Tl5MnF9 (Pmc21)

The starting structure is that of Tl5TiF9 (Pmc21), with Ti replaced by Mn.

VASP relaxed the atoms and the lattice in PBE+U, with PBE PAW potentials (F, Mn_pv, Tl_d), a 520 eV cutoff, Gaussian smearing of 0.05 eV, U = 3.9 eV on Mn d and 3×2×3 k-points along the computed cell's own vectors. r2SCAN was run once at that geometry, with no U, from the same starting spins. The spins are collinear and spin–orbit coupling is left out, so no moment has an orbital part. An atom's moment is the part within a sphere round it, so the atoms' moments needn't add up to the cell's. In a test, such moments on V to Ni lay typically 0.2 to 0.4 μB from measured ordered moments. In a test, a search of spin orders like the one below ended with antiparallel spins for three in four known antiferromagnets, and with parallel ones for seven in eight ferromagnets.

Computing times, on virtual CPUs of a shared server
Method | k-points | Work | Runs | Total CPU time
PBE+U (VASP) | 3×2×3 | 1 cell of 30 atoms, relaxed | 4 | 4.3 h
r2SCAN (VASP) | 3×2×3 | 1 cell of 30 atoms, fixed geometry | 1 | 2.6 h
A total includes any relaxation, mostly from another method's geometry, and further runs for band edges, spin states, other properties or references, whose cells and meshes can differ.

The PBE+U formation energy is against the pure elements, each relaxed by the same method but with no U on Mn. It includes the fitted corrections of Wang et al. (2021) that the Materials Project uses: −0.462 eV for each F and −1.668 eV for each Mn. In a test on known compounds, such values lay typically 0.05 eV per atom from measured enthalpies, and over 0.18 in one case of ten. It doesn't show whether the crystal is stable against other compounds.

Net spin moment of the 30-atom cell: PBE+U gives 6.00 μB, r2SCAN gives 6.00 μB
Formation energy: PBE+U gives −2.254 eV/atom
Volume: PBE+U gives 20.19 Å³ per atom

In PBE+U the state given has parallel spins, and a gap at the computed k-points. Its spins started with sizes of 5 μB on Mn. The crystal was first relaxed from a start with parallel spins, and one other pattern of signs was then tried at that geometry. The first state is the one given. The other had antiparallel spins that cancel, and lay within 1 meV per atom of Mn of it, above or below. So small a difference leaves the true order open. The relaxation kept the symmetry of the atoms and their starting spins. Any distortions of under 0.02 Å were then averaged out.

The crystal is orthorhombic, Pmc21 (No. 26), with a = 7.842 Å, b = 11.409 Å, c = 6.769 Å. These and the sites are of the conventional cell, and the computed one has 30 atoms.

Element | Site | Position | Spin moment in PBE+U (μB) | Spin moment in r2SCAN (μB)
F | 2a | 0, 0.1011, 0.1152 | 0.00 | 0.02
F | 4c | 0.1688, 0.2963, 0.1725 | −0.01 | 0.02
F | 2b | 1/2, 0.0299, 0.1791 | 0.00 | 0.00
F | 2b | 1/2, 0.5219, 0.3122 | 0.00 | 0.00
F | 4c | 0.1673, 0.1984, 0.8229 | −0.01 | 0.02
F | 2a | 0, 0.6060, 0.3814 | 0.00 | 0.02
F | 2b | 1/2, 0.2491, 0.5378 | 0.00 | 0.00
Mn | 2a | 0, 0.2476, 0.9986 | 3.00 | 2.83
Tl | 4c | 0.2644, 0.5817, 0.0328 | 0.00 | 0.00
Tl | 2b | 1/2, 0.2479, 0.9643 | 0.00 | 0.00
Tl | 4c | 0.2663, 0.0828, 0.4570 | 0.00 | 0.00